Crystal record: Zr2Hf2Ge3 (C2/m)

This crystal was built from Zr2Ti2C3 (C2/m) by replacing C by Ge, then replacing Ti by Hf.

How was it computed?
We optimised the atoms and lattice with plane-wave r2SCAN in VASP, keeping the symmetry. For comparison we relaxed it with PBEsol (Quantum ESPRESSO) and the machine-learned potential PET-OMAD-S.

Computing times, on virtual CPUs of a shared Intel Xeon server
Method | k-points | One run
r2SCAN (VASP) | 11×11×7 | not given
r2SCAN (GPAW) | 11×11×7 | 19 min on 8 CPUs
PBEsol (Quantum ESPRESSO) | 11×11×7 | not given
r2SCAN-L (VASP) | 11×11×7 | not given
PET-OMAD-S | n/a | under 1 s on 1 CPU
One run is the wall time to compute the 7-atom cell from scratch, at fixed geometry with those k-points, plus any analysis of its bands, orbitals and charges, which differs between methods.

The density of states is a broadened average over interpolated bands, and can be 20% or more from the value at the Fermi level itself.

Where are the atoms?
The crystal is monoclinic (C2/m). Its primitive cell in POSCAR format:
Zr2Hf2Ge3
1.0
-1.2254 -1.9323 -5.9963
-1.2254 1.9323 -5.9963
6.4142 0 -0.3348
Ge Hf Zr
3 2 2
Direct
0 0 0
0.257 0.257 0.7457
0.743 0.743 0.2543
0.1211 0.1211 0.3818
0.8789 0.8789 0.6182
0.3756 0.3756 0.1318
0.6244 0.6244 0.8682

What does the calculation predict?
Property | r2SCAN | PBEsol | PET-OMAD-S
Formation energy (eV/atom) | −0.496 | −0.467 | −0.485
Volume per atom (Å³) | 21.46 | 20.81 | 20.91
Bulk modulus (GPa) | n/a | n/a | 94
Density of states at E_F (states/eV per atom) | 0.46 | 0.49 | n/a

It has no band gap in r2SCAN, and the states at the Fermi level are mainly Hf d and Zr d. Local-orbital LDA in the program SIESTA has no result, as it relaxes the parent to another structure.

What is known of its stability?
At 0 K, PET-OMAD-S finds no imaginary vibration in a supercell of 56 atoms.